Relaxed structures: In4GaAl2P7

A uniaxial stress strained In4GaAl2P7 along [11-20]. Positive strain is tensile. Indices refer to the conventional cell of the ordered crystal (R3m). The atoms and the rest of the lattice relaxed, so that the only stress is the imposed one.

In4GaAl2P7 (R3m), -3% uniaxial strain along [11-20], relaxed in PBE (VASP):
{"group": "Cm", "cell": {"a": 7.125, "b": 3.951, "c": 23.56, "beta": 95.07}, "sites": [["Al", "2a", 0.2151, 0.5, 0.1475], ["Al", "2a", 0.4265, 0, 0.2804], ["Ga", "2a", 0.071, 0.5, 0.7138], ["In", "2a", 0.1385, 0, 0.4214], ["In", "2a", 0.2827, 0, 0.8554], ["In", "2a", 0.355, 0.5, 0.5717], ["In", "2a", 0.4991, 0.5, 0.0056], ["P", "2a", 0.0391, 0.5, 0.6125], ["P", "2a", 0.1057, 0, 0.3115], ["P", "2a", 0.1834, 0.5, 0.0466], ["P", "2a", 0.2499, 0, 0.7457], ["P", "2a", 0.3227, 0.5, 0.4626], ["P", "2a", 0.3944, 0, 0.1787], ["P", "2a", 0.4669, 0.5, 0.8966]]}

In4GaAl2P7 (R3m), -1.5% uniaxial strain along [11-20], relaxed in PBE (VASP):
{"group": "Cm", "cell": {"a": 7.091, "b": 4.013, "c": 23.513, "beta": 95.41}, "sites": [["Al", "2a", 0.2155, 0.5, 0.1476], ["Al", "2a", 0.4267, 0, 0.2806], ["Ga", "2a", 0.0712, 0.5, 0.7139], ["In", "2a", 0.0005, 0, 0.0058], ["In", "2a", 0.1396, 0, 0.4217], ["In", "2a", 0.2841, 0, 0.8557], ["In", "2a", 0.3562, 0.5, 0.5719], ["P", "2a", 0.0383, 0.5, 0.6123], ["P", "2a", 0.1047, 0, 0.3114], ["P", "2a", 0.1827, 0.5, 0.0464], ["P", "2a", 0.2492, 0, 0.7455], ["P", "2a", 0.3217, 0.5, 0.4624], ["P", "2a", 0.3936, 0, 0.1785], ["P", "2a", 0.4662, 0.5, 0.8964]]}

In4GaAl2P7 (R3m), +1.5% uniaxial strain along [11-20], relaxed in PBE (VASP):
{"group": "Cm", "cell": {"a": 7.02, "b": 4.135, "c": 23.42, "beta": 96.12}, "sites": [["Al", "2a", 0.2162, 0.5, 0.1477], ["Al", "2a", 0.427, 0, 0.2808], ["Ga", "2a", 0.0714, 0.5, 0.7141], ["In", "2a", 0.0034, 0, 0.0061], ["In", "2a", 0.1418, 0, 0.4221], ["In", "2a", 0.2866, 0, 0.8561], ["In", "2a", 0.3584, 0.5, 0.5723], ["P", "2a", 0.0364, 0.5, 0.6119], ["P", "2a", 0.1028, 0, 0.3111], ["P", "2a", 0.1814, 0.5, 0.0459], ["P", "2a", 0.2478, 0, 0.7454], ["P", "2a", 0.3199, 0.5, 0.4621], ["P", "2a", 0.392, 0, 0.1782], ["P", "2a", 0.4647, 0.5, 0.896]]}

In4GaAl2P7 (R3m), +3% uniaxial strain along [11-20], relaxed in PBE (VASP):
{"group": "Cm", "cell": {"a": 6.985, "b": 4.196, "c": 23.375, "beta": 96.5}, "sites": [["Al", "2a", 0.2165, 0.5, 0.1478], ["Al", "2a", 0.4271, 0, 0.2809], ["Ga", "2a", 0.0715, 0.5, 0.7142], ["In", "2a", 0.0047, 0, 0.0063], ["In", "2a", 0.1428, 0, 0.4224], ["In", "2a", 0.2879, 0, 0.8564], ["In", "2a", 0.3597, 0.5, 0.5725], ["P", "2a", 0.0356, 0.5, 0.6117], ["P", "2a", 0.1019, 0, 0.311], ["P", "2a", 0.1808, 0.5, 0.0457], ["P", "2a", 0.2472, 0, 0.7453], ["P", "2a", 0.319, 0.5, 0.4619], ["P", "2a", 0.3913, 0, 0.1781], ["P", "2a", 0.464, 0.5, 0.8959]]}

In4GaAl2P7 (R3m), +3% uniaxial strain along [11-20], other dimensions held, relaxed in PBE (VASP):
{"group": "Cm", "cell": {"a": 7.056, "b": 4.196, "c": 23.466, "beta": 95.75}, "sites": [["Al", "2a", 0.0735, 0.5, 0.7192], ["Al", "2a", 0.2835, 0, 0.8524], ["Ga", "2a", 0.4287, 0, 0.2859], ["In", "2a", 0.1401, 0, 0.4275], ["In", "2a", 0.2124, 0.5, 0.1435], ["In", "2a", 0.3575, 0.5, 0.5776], ["In", "2a", 0.495, 0.5, 0.9937], ["P", "2a", 0.036, 0, 0.1041], ["P", "2a", 0.1084, 0.5, 0.8219], ["P", "2a", 0.1811, 0, 0.5381], ["P", "2a", 0.2528, 0.5, 0.2546], ["P", "2a", 0.3187, 0, 0.9543], ["P", "2a", 0.3983, 0.5, 0.6889], ["P", "2a", 0.4638, 0, 0.3884]]}
